Relaxed structures: Hf2Ir2CoNiAl2

In Hf2Ir2CoNiAl2, one Ir atom in 8 (site 1 of 2) was replaced by Ru, Pt or Au. All runs used one cell of 32 atoms, in which the atoms and the lattice relaxed.

Ru substituting for Ir (site 1 of 2) in Hf2Ir2CoNiAl2 (P-4m2), 1 in 8, spin-polarized, relaxed in r2SCAN (doubtful):
{"group": "I-4m2", "cell": {"a": 8.755, "c": 12.365}, "sites": [["Al", "8i", 0, 0.2491, 0.8768], ["Al", "8i", 0, 0.2512, 0.3757], ["Co", "8g", 0.2497, 0.2497, 0.5], ["Hf", "8i", 0, 0.249, 0.1242], ["Hf", "8i", 0, 0.25, 0.6256], ["Ir", "2b", 0, 0, 0.5], ["Ir", "4f", 0, 0.5, 0.5003], ["Ir", "8h", 0.2496, 0.2504, 0.25], ["Ni", "2c", 0, 0.5, 0.25], ["Ni", "2d", 0, 0.5, 0.75], ["Ni", "4e", 0, 0, 0.248], ["Ru", "2a", 0, 0, 0]]}

Ru substituting for Ir (site 1 of 2) in Hf2Ir2CoNiAl2 (P-4m2), 1 in 8, spin-polarized, relaxed in PBEsol:
{"group": "I-4m2", "cell": {"a": 8.707, "c": 12.298}, "sites": [["Al", "8i", 0, 0.2485, 0.876], ["Al", "8i", 0, 0.2503, 0.375], ["Co", "8g", 0.2495, 0.2495, 0.5], ["Hf", "8i", 0, 0.2489, 0.1239], ["Hf", "8i", 0, 0.25, 0.6255], ["Ir", "2b", 0, 0, 0.5], ["Ir", "4f", 0, 0.5, 0.5004], ["Ir", "8h", 0.2494, 0.2506, 0.25], ["Ni", "2c", 0, 0.5, 0.25], ["Ni", "2d", 0, 0.5, 0.75], ["Ni", "4e", 0, 0, 0.2477], ["Ru", "2a", 0, 0, 0]]}

Pt substituting for Ir (site 1 of 2) in Hf2Ir2CoNiAl2 (P-4m2), 1 in 8, spin-polarized, relaxed in r2SCAN (doubtful):
{"group": "I-4m2", "cell": {"a": 8.755, "c": 12.459}, "sites": [["Al", "8i", 0, 0.2496, 0.6235], ["Al", "8i", 0, 0.2527, 0.1252], ["Co", "8g", 0.2496, 0.2496, 0], ["Hf", "8i", 0, 0.2501, 0.8732], ["Hf", "8i", 0, 0.2502, 0.3757], ["Ir", "2b", 0, 0, 0.5], ["Ir", "4f", 0, 0.5, 0.5016], ["Ir", "8h", 0.2494, 0.2506, 0.25], ["Ni", "2c", 0, 0.5, 0.25], ["Ni", "2d", 0, 0.5, 0.75], ["Ni", "4e", 0, 0, 0.2563], ["Pt", "2a", 0, 0, 0]]}

Pt substituting for Ir (site 1 of 2) in Hf2Ir2CoNiAl2 (P-4m2), 1 in 8, spin-polarized, relaxed in PBEsol:
{"group": "I-4m2", "cell": {"a": 8.711, "c": 12.375}, "sites": [["Al", "8i", 0, 0.2496, 0.6245], ["Al", "8i", 0, 0.252, 0.1259], ["Co", "8g", 0.25, 0.25, 0], ["Hf", "8i", 0, 0.2503, 0.8734], ["Hf", "8i", 0, 0.2507, 0.3758], ["Ir", "2b", 0, 0, 0.5], ["Ir", "4f", 0, 0.5, 0.5016], ["Ir", "8h", 0.2492, 0.2508, 0.25], ["Ni", "2c", 0, 0.5, 0.25], ["Ni", "2d", 0, 0.5, 0.75], ["Ni", "4e", 0, 0, 0.2563], ["Pt", "2a", 0, 0, 0]]}

Au substituting for Ir (site 1 of 2) in Hf2Ir2CoNiAl2 (P-4m2), 1 in 8, spin-polarized, relaxed in r2SCAN (doubtful):
{"group": "I-4m2", "cell": {"a": 8.773, "c": 12.484}, "sites": [["Al", "8i", 0, 0.2486, 0.623], ["Al", "8i", 0, 0.2549, 0.1268], ["Au", "2a", 0, 0, 0], ["Co", "8g", 0.2497, 0.2497, 0], ["Hf", "8i", 0, 0.25, 0.376], ["Hf", "8i", 0, 0.2524, 0.8716], ["Ir", "2b", 0, 0, 0.5], ["Ir", "4f", 0, 0.5, 0.5017], ["Ir", "8h", 0.2492, 0.2508, 0.25], ["Ni", "2c", 0, 0.5, 0.25], ["Ni", "2d", 0, 0.5, 0.75], ["Ni", "4e", 0, 0, 0.2579]]}

Au substituting for Ir (site 1 of 2) in Hf2Ir2CoNiAl2 (P-4m2), 1 in 8, spin-polarized, relaxed in PBEsol:
{"group": "I-4m2", "cell": {"a": 8.757, "c": 12.302}, "sites": [["Al", "8i", 0, 0.2486, 0.3759], ["Al", "8i", 0, 0.2539, 0.8733], ["Au", "2a", 0, 0, 0], ["Co", "8g", 0.2472, 0.2472, 0.5], ["Hf", "8i", 0, 0.2496, 0.6246], ["Hf", "8i", 0, 0.2532, 0.1267], ["Ir", "2b", 0, 0, 0.5], ["Ir", "4f", 0, 0.5, 0.0003], ["Ir", "8h", 0.2499, 0.2501, 0.75], ["Ni", "2c", 0, 0.5, 0.25], ["Ni", "2d", 0, 0.5, 0.75], ["Ni", "4e", 0, 0, 0.2549]]}
